Relaxed structures: HfTiN2

One point defect at a time was put into strained HfTiN2: Ti vacancy; Hf-on-Ti antisite. The perfect cell has 32 atoms. Its lattice was held, and the atoms relaxed.

A neutral Ti vacancy in HfTiN2 (P4/mmm), under +2% of biaxial strain in the (001) plane, 32-atom cell, relaxed in PBEsol (Quantum ESPRESSO):
{"group": "I4/mmm", "cell": {"a": 8.931, "c": 8.655}, "sites": [["Hf", "16n", 0, 0.247, 0.2457], ["N", "4d", 0, 0.5, 0.25], ["N", "4e", 0, 0, 0.2572], ["N", "8f", 0.25, 0.25, 0.25], ["N", "8i", 0, 0.2662, 0], ["N", "8j", 0, 0.2487, 0.5], ["Ti", "2b", 0, 0, 0.5], ["Ti", "4c", 0, 0.5, 0], ["Ti", "8h", 0.2473, 0.2473, 0.5]]}

A neutral Hf-on-Ti antisite in HfTiN2 (P4/mmm), under +2% of biaxial strain in the (001) plane, 32-atom cell, relaxed in PBEsol (Quantum ESPRESSO):
{"group": "I4/mmm", "cell": {"a": 8.931, "c": 8.655}, "sites": [["Hf", "2a", 0, 0, 0], ["Hf", "16n", 0, 0.2523, 0.2514], ["N", "4d", 0, 0.5, 0.25], ["N", "4e", 0, 0, 0.2529], ["N", "8f", 0.25, 0.25, 0.25], ["N", "8i", 0, 0.2513, 0], ["N", "8j", 0, 0.2491, 0.5], ["Ti", "2b", 0, 0, 0.5], ["Ti", "4c", 0, 0.5, 0], ["Ti", "8h", 0.2447, 0.2447, 0.5]]}
